Relaxed structures: SrTiO3

A uniaxial stress strained SrTiO3 along [111]. Positive strain is tensile. The atoms and the rest of the lattice relaxed, so that the only stress is the imposed one.

SrTiO3 (Pm-3m), relaxed in LDA:
{"group": "Pm-3m", "cell": {"a": 3.854}, "sites": [["O", "3c", 0, 0.5, 0.5], ["Sr", "1a", 0, 0, 0], ["Ti", "1b", 0.5, 0.5, 0.5]]}

SrTiO3 (Pm-3m), +0.5% uniaxial strain along [111], relaxed in LDA:
{"group": "R-3m", "cell": {"a": 5.444, "c": 6.709}, "sites": [["O", "9e", 0, 0.5, 0], ["Sr", "3a", 0, 0, 0], ["Ti", "3b", 0, 0, 0.5]]}

SrTiO3 (Pm-3m), +1% uniaxial strain along [111], relaxed in LDA:
{"group": "R-3m", "cell": {"a": 5.437, "c": 6.742}, "sites": [["O", "9e", 0, 0.5, 0], ["Sr", "3a", 0, 0, 0], ["Ti", "3b", 0, 0, 0.5]]}

SrTiO3 (Pm-3m), +1.5% uniaxial strain along [111], relaxed in LDA:
{"group": "R-3m", "cell": {"a": 5.43, "c": 6.776}, "sites": [["O", "9e", 0, 0.5, 0], ["Sr", "3a", 0, 0, 0], ["Ti", "3b", 0, 0, 0.5]]}

SrTiO3 (Pm-3m), +1.5% uniaxial strain along [111], other dimensions held, relaxed in LDA:
{"group": "R-3m", "cell": {"a": 5.451, "c": 6.776}, "sites": [["O", "9e", 0, 0.5, 0], ["Sr", "3a", 0, 0, 0], ["Ti", "3b", 0, 0, 0.5]]}
